Relaxed structures: NiMn

Hydrostatic pressure was applied to NiMn. The atoms and the lattice relaxed at each pressure.

NiMn (Amm2), spin-polarized, relaxed in PBEsol (GPAW):
{"group": "Amm2", "cell": {"a": 4.012, "b": 2.508, "c": 4.267}, "sites": [["Mn", "2a", 0, 0, 0.0008], ["Ni", "2b", 0.5, 0, 0.6659]]}

NiMn (Amm2), spin-polarized, relaxed in rev-vdW-DF2 (VASP):
{"group": "Amm2", "cell": {"a": 4.039, "b": 2.528, "c": 4.295}, "sites": [["Mn", "2a", 0, 0, 0.0002], ["Ni", "2b", 0.5, 0, 0.6665]]}

NiMn (Amm2), at 5 GPa, spin-polarized, relaxed in PBEsol (GPAW):
{"group": "Amm2", "cell": {"a": 3.982, "b": 2.48, "c": 4.235}, "sites": [["Mn", "2a", 0, 0, 0.0009], ["Ni", "2b", 0.5, 0, 0.6658]]}

NiMn (Amm2), at 5 GPa, spin-polarized, relaxed in rev-vdW-DF2 (VASP):
{"group": "Amm2", "cell": {"a": 4.006, "b": 2.496, "c": 4.256}, "sites": [["Mn", "2a", 0, 0, 0.0005], ["Ni", "2b", 0.5, 0, 0.6662]]}

NiMn (Amm2), at 10 GPa, spin-polarized, relaxed in PBEsol (GPAW):
{"group": "Amm2", "cell": {"a": 3.956, "b": 2.457, "c": 4.205}, "sites": [["Mn", "2a", 0, 0, 0.0009], ["Ni", "2b", 0.5, 0, 0.6658]]}

NiMn (Amm2), at 10 GPa, spin-polarized, relaxed in rev-vdW-DF2 (VASP):
{"group": "Amm2", "cell": {"a": 3.977, "b": 2.471, "c": 4.224}, "sites": [["Mn", "2a", 0, 0, 0.0007], ["Ni", "2b", 0.5, 0, 0.666]]}

NiMn (Amm2), at 15 GPa, spin-polarized, relaxed in PBEsol (GPAW):
{"group": "Amm2", "cell": {"a": 3.934, "b": 2.436, "c": 4.179}, "sites": [["Mn", "2a", 0, 0, 0.0007], ["Ni", "2b", 0.5, 0, 0.6659]]}

NiMn (Amm2), at 15 GPa, spin-polarized, relaxed in rev-vdW-DF2 (VASP):
{"group": "Amm2", "cell": {"a": 3.952, "b": 2.449, "c": 4.195}, "sites": [["Mn", "2a", 0, 0, 0.0007], ["Ni", "2b", 0.5, 0, 0.6659]]}

NiMn (Amm2), at 15 GPa, spin-polarized, relaxed in PBE (CP2K):
{"group": "Amm2", "cell": {"a": 4.008, "b": 2.526, "c": 4.266}, "sites": [["Mn", "2a", 0, 0, 0.0007], ["Ni", "2b", 0.5, 0, 0.666]]}
